Crystal record: BaCaHg2Ge2 (P-6m2)

This crystal was built from BaHgSn (P63/mmc) by replacing Sn by Ge, then making a 2 + 2 superlattice of Ba and Ca (0001) planes.

The geometry is from r2SCAN (VASP, 520 eV cutoff) under symmetry constraints. Values from PBEsol (GPAW) and the machine-learned potential PET-MAD-S 1.6 follow a separate relaxation.

Computing times, on virtual CPUs of a shared Intel Xeon server
Method | k-points | One run
r2SCAN (VASP) | 8×8×2 | not given
r2SCAN (GPAW) | 8×8×2 | 14 min on 8 CPUs
PBEsol (GPAW) | 8×8×2 | 2.9 min on 4 CPUs
r2SCAN-L (VASP) | 8×8×2 | not given
PET-MAD-S 1.6 | n/a | under 1 s on 1 CPU
One run is the wall time to compute the 12-atom cell from scratch, at fixed geometry with those k-points, plus any analysis of its bands, orbitals and charges, which differs between methods.

A machine-learned potential finds that this structure, once disturbed, distorts and gains at least 6 meV per atom. In a related crystal, the density of states within 0.4 eV of E_F still moved on a denser k-mesh. The density of states is a broadened average over interpolated bands, and can be 20% or more from the value at the Fermi level itself.

The crystal is hexagonal (P-6m2). Its primitive cell in fractional coordinates:
a, b, c = 4.626, 4.626, 17.553 Å; α, β, γ = 90°, 90°, 120°
Ge 0.3333 0.6667 0.3597
Ge 0.3333 0.6667 0.8903
Ge 0.6667 0.3333 0.125
Ge 0.6667 0.3333 0.625
Ca 0 0 0.0101
Ca 0 0 0.2399
Ba 0 0 0.4869
Ba 0 0 0.7631
Hg 0.3333 0.6667 0.125
Hg 0.3333 0.6667 0.625
Hg 0.6667 0.3333 0.3386
Hg 0.6667 0.3333 0.9114

Formation energy (eV/atom): r2SCAN gives −0.571, PBEsol gives −0.550, PET-MAD-S 1.6 gives −0.566
Volume per atom (Å³): r2SCAN gives 27.11, PBEsol gives 26.17, PET-MAD-S 1.6 gives 26.94
Bulk modulus (GPa): PET-MAD-S 1.6 gives 46
Density of states within 0.4 eV of E_F (states/eV per atom): r2SCAN gives 0.19, PBEsol gives 0.29

It has no band gap in r2SCAN.

At 0 K, PET-MAD-S 1.6 finds it unstable, with imaginary vibration at the zone centre (down to 40i cm⁻¹).